Relaxed structures: TiVO4

Biaxial strain was applied to TiVO4 in the (001) plane. Positive strain is tensile. Indices refer to the conventional cell of the ordered crystal (P21/c). On the tetragonal axes of the simpler crystal in which Ti and V aren't told apart, (001) is of the type {101}. The atoms and the rest of the lattice relaxed, so that the only stress is the imposed one.

TiVO4 (P21/c), +0.5% biaxial strain in the (001) plane, spin-polarized, relaxed in LDA (VASP):
{"group": "P2_1/c", "cell": {"a": 5.38, "b": 4.55, "c": 5.336, "beta": 115.62}, "sites": [["O", "4e", 0.1444, 0.7008, 0.8432], ["O", "4e", 0.3427, 0.1934, 0.1437], ["Ti", "2d", 0.5, 0, 0.5], ["V", "2a", 0, 0, 0]]}

TiVO4 (P21/c), +1% biaxial strain in the (001) plane, spin-polarized, relaxed in LDA (VASP):
{"group": "P2_1/c", "cell": {"a": 5.407, "b": 4.573, "c": 5.323, "beta": 115.81}, "sites": [["O", "4e", 0.1449, 0.7, 0.8442], ["O", "4e", 0.3421, 0.1929, 0.1427], ["Ti", "2d", 0.5, 0, 0.5], ["V", "2a", 0, 0, 0]]}

TiVO4 (P21/c), +1.5% biaxial strain in the (001) plane, spin-polarized, relaxed in LDA (VASP):
{"group": "P2_1/c", "cell": {"a": 5.434, "b": 4.596, "c": 5.311, "beta": 116.01}, "sites": [["O", "4e", 0.1454, 0.6992, 0.8451], ["O", "4e", 0.3414, 0.1925, 0.1418], ["Ti", "2d", 0.5, 0, 0.5], ["V", "2a", 0, 0, 0]]}

TiVO4 (P21/c), +1.5% biaxial strain in the (001) plane, other dimensions held, spin-polarized, relaxed in LDA (VASP):
{"group": "P2_1/c", "cell": {"a": 5.435, "b": 4.596, "c": 5.364, "beta": 115.78}, "sites": [["O", "4e", 0.1454, 0.6997, 0.8433], ["O", "4e", 0.3418, 0.1927, 0.1439], ["Ti", "2d", 0.5, 0, 0.5], ["V", "2a", 0, 0, 0]]}
